Relaxed structures: CsH2AsO4

In CsH2AsO4, one O atom in 16 (site 1 of 2) was replaced by S or Cl. All runs used one cell of 32 atoms, in which the atoms and the lattice relaxed.

CsH2AsO4 (Fdd2), relaxed in HSE06:
{"group": "Fdd2", "cell": {"a": 11.288, "b": 11.695, "c": 7.954}, "sites": [["As", "8a", 0, 0, 0.4795], ["Cs", "8a", 0, 0, 0.0013], ["H", "16b", 0.0737, 0.2917, 0.8645], ["O", "16b", 0.0247, 0.1176, 0.3692], ["O", "16b", 0.1177, 0.4754, 0.1141]]}

CsH2AsO4 (Fdd2), relaxed in r2SCAN:
{"group": "Fdd2", "cell": {"a": 11.181, "b": 11.615, "c": 7.885}, "sites": [["As", "8a", 0, 0, 0.4796], ["Cs", "8a", 0, 0, 0.999], ["H", "16b", 0.0715, 0.2908, 0.8652], ["O", "16b", 0.0269, 0.1187, 0.3686], ["O", "16b", 0.1192, 0.4734, 0.115]]}

S substituting for O (site 1 of 2) in CsH2AsO4 (Fdd2), 1 in 16, relaxed in HSE06:
32
Lattice="-0.0447 -0.0189 -8.0806 -5.9098 -5.7232 -0.0456 -5.9416 5.7524 -0.0185" pbc="T T T"
Cs -5.938 -5.555 -8.092
O -9.357 -1.496 -7.35
H -8.016 -0.573 -7.322
O -4.61 -0.433 -7.181
O -7.263 0.087 -7.226
H -3.981 0.362 -7.168
O -2.891 1.486 -7.073
As -3.372 2.886 -6.338
Cs -8.385 2.925 -6.19
O -4.876 2.583 -5.549
H -5.338 3.459 -5.306
H -7.409 -3.002 -5.09
O -6.212 4.661 -5.082
S -5.495 -3.708 -4.993
O -8.244 -2.471 -5.033
As -5.86 -5.559 -4.078
Cs -5.866 -0.165 -4.025
O -3.028 -1.527 -3.081
O -10.468 -0.238 -3.073
H -9.723 0.452 -3.12
O -8.489 1.434 -3.13
H -1.931 -0.484 -3.009
O -1.268 0.295 -2.917
As -8.72 2.822 -2.255
Cs -3.052 2.823 -1.961
H -4.805 -2.498 -1.158
H -6.729 2.284 -1.192
O -7.361 3.074 -1.204
O -4.074 -3.192 -1.114
O -6.106 -1.576 -1.069
O -5.609 1.184 -1.11
As -5.876 -0.18 -0.208

S substituting for O (site 1 of 2) in CsH2AsO4 (Fdd2), 1 in 16, relaxed in PBEsol:
32
Lattice="-0.0155 -0.0063 -7.9175 -5.8324 -5.6166 -0.0152 -5.8726 5.6544 -0.006" pbc="T T T"
Cs -5.843 -5.468 -7.92
O -9.199 -1.415 -7.192
H -7.967 -0.579 -7.14
O -4.491 -0.412 -6.99
O -7.178 0.112 -7.035
H -3.827 0.416 -6.994
O -2.799 1.445 -6.944
As -3.291 2.853 -6.182
Cs -8.285 2.881 -6.087
O -4.792 2.542 -5.384
H -5.3 3.466 -5.161
O -6.143 4.554 -5
S -5.376 -3.612 -4.882
H -7.195 -2.933 -4.942
O -8.049 -2.373 -4.87
Cs -5.793 -0.14 -3.972
As -5.775 -5.46 -3.94
O -3.005 -1.476 -3.056
O -8.391 1.371 -3.06
H -1.992 -0.534 -2.952
H -9.522 0.472 -3.001
O -10.306 -0.254 -2.931
O -1.288 0.292 -2.839
As -8.628 2.775 -2.171
Cs -3.007 2.766 -1.945
H -4.835 -2.405 -1.108
O -6.029 -1.561 -1.069
O -5.533 1.213 -1.093
H -6.581 2.216 -1.139
O -7.247 3.042 -1.143
O -4.062 -3.129 -1.046
As -5.803 -0.163 -0.168

S substituting for O (site 1 of 2) in CsH2AsO4 (Fdd2), 1 in 16, relaxed in r2SCAN:
32
Lattice="-0.0058 -0.03 -8.0021 -5.8718 -5.6442 -0.0249 -5.8922 5.6612 0.0181" pbc="T T T"
Cs -5.903 -5.476 -8
O -9.29 -1.475 -7.262
H -7.946 -0.587 -7.215
O -4.518 -0.499 -7.063
O -7.177 0.061 -7.103
H -3.891 0.304 -7.051
O -2.808 1.426 -6.969
As -3.32 2.833 -6.256
Cs -8.277 2.852 -6.129
O -4.828 2.507 -5.47
H -5.291 3.391 -5.221
H -7.315 -2.925 -4.985
O -6.162 4.58 -5.002
S -5.416 -3.613 -4.907
O -8.162 -2.397 -4.932
As -5.812 -5.468 -4.011
Cs -5.809 -0.16 -3.978
O -3.031 -1.485 -3.067
O -8.381 1.38 -3.077
H -1.941 -0.464 -2.986
O -10.379 -0.261 -2.96
H -9.616 0.417 -3.027
O -1.27 0.32 -2.882
As -8.631 2.773 -2.207
Cs -3.038 2.77 -1.942
H -6.629 2.257 -1.151
O -7.252 3.063 -1.182
O -4.014 -3.175 -1.078
H -4.767 -2.495 -1.128
O -5.535 1.155 -1.063
O -6.081 -1.611 -1.029
As -5.829 -0.214 -0.168

Cl substituting for O (site 1 of 2) in CsH2AsO4 (Fdd2), 1 in 16, spin-polarized, relaxed in HSE06:
32
Lattice="-0.0249 0.0326 -8.1322 -5.9455 -5.8541 0.0073 -5.8873 5.7957 -0.0423" pbc="T T T"
Cs -5.912 -5.659 -8.023
O -9.287 -1.551 -7.293
H -7.928 -0.607 -7.319
O -4.527 -0.415 -7.293
O -7.194 0.071 -7.252
H -3.933 0.401 -7.264
O -2.867 1.552 -7.127
As -3.33 2.941 -6.362
Cs -8.256 2.967 -6.25
O -4.862 2.667 -5.615
Cl -5.47 -3.414 -5.436
H -5.289 3.547 -5.338
H -7.368 -2.938 -5.141
O -6.158 4.764 -5.06
O -8.287 -2.642 -4.943
Cs -5.805 -0.155 -4.065
As -5.927 -5.671 -3.909
O -8.495 1.421 -3.205
O -3.068 -1.589 -3.068
H -9.679 0.369 -3.073
O -10.416 -0.322 -2.975
H -1.978 -0.574 -2.915
O -1.279 0.164 -2.736
As -8.72 2.784 -2.291
Cs -3.011 2.831 -1.922
O -4.149 -3.304 -1.162
H -4.853 -2.579 -1.166
H -6.738 2.224 -1.212
O -7.372 3.014 -1.223
O -6.105 -1.616 -1.088
O -5.618 1.145 -1.122
As -5.85 -0.229 -0.223

Cl substituting for O (site 1 of 2) in CsH2AsO4 (Fdd2), 1 in 16, spin-polarized, relaxed in PBEsol:
32
Lattice="0.0076 0.0369 -7.961 -5.8797 -5.7336 0.034 -5.827 5.6815 -0.0219" pbc="T T T"
Cs -5.837 -5.566 -7.877
O -9.146 -1.466 -7.126
H -7.889 -0.629 -7.114
O -4.411 -0.408 -7.068
H -3.787 0.446 -7.054
O -7.109 0.065 -7.03
O -2.786 1.504 -6.969
As -3.258 2.904 -6.183
Cs -8.147 2.89 -6.126
Cl -5.367 -3.327 -5.361
O -4.78 2.634 -5.414
H -5.266 3.572 -5.178
H -7.17 -2.853 -5.007
O -6.102 4.655 -4.995
O -8.098 -2.53 -4.766
Cs -5.741 -0.136 -3.991
As -5.866 -5.532 -3.803
O -8.4 1.348 -3.136
O -3.046 -1.538 -3.037
H -9.516 0.377 -2.974
H -2.056 -0.625 -2.881
O -10.286 -0.337 -2.855
O -1.316 0.172 -2.686
As -8.624 2.718 -2.195
Cs -2.992 2.766 -1.897
O -7.254 2.969 -1.154
O -4.12 -3.247 -1.085
H -4.869 -2.495 -1.107
O -6.029 -1.621 -1.067
O -5.547 1.152 -1.088
H -6.588 2.138 -1.144
As -5.78 -0.231 -0.161

Cl substituting for O (site 1 of 2) in CsH2AsO4 (Fdd2), 1 in 16, spin-polarized, relaxed in r2SCAN:
32
Lattice="0.0167 0.0232 -8.048 -5.9034 -5.7691 0.031 -5.8375 5.7034 -0.0056" pbc="T T T"
Cs -5.882 -5.598 -7.939
O -9.205 -1.52 -7.178
H -7.843 -0.626 -7.19
O -4.414 -0.478 -7.173
O -7.087 0.037 -7.108
H -3.827 0.351 -7.136
O -2.773 1.496 -6.994
As -3.266 2.893 -6.252
Cs -8.142 2.881 -6.188
O -4.797 2.598 -5.5
Cl -5.401 -3.326 -5.411
H -5.238 3.485 -5.237
H -7.26 -2.847 -5.022
O -6.114 4.678 -4.986
O -8.182 -2.553 -4.812
Cs -5.748 -0.142 -4.009
As -5.884 -5.563 -3.858
O -8.391 1.373 -3.159
O -3.08 -1.545 -3.056
H -9.582 0.337 -2.983
H -2 -0.543 -2.912
O -10.336 -0.337 -2.867
O -1.298 0.203 -2.723
As -8.629 2.738 -2.243
Cs -3.015 2.78 -1.89
H -6.637 2.199 -1.171
O -7.256 3.01 -1.209
O -4.08 -3.287 -1.116
H -4.808 -2.576 -1.124
O -5.544 1.12 -1.065
O -6.07 -1.647 -1.049
As -5.791 -0.263 -0.176
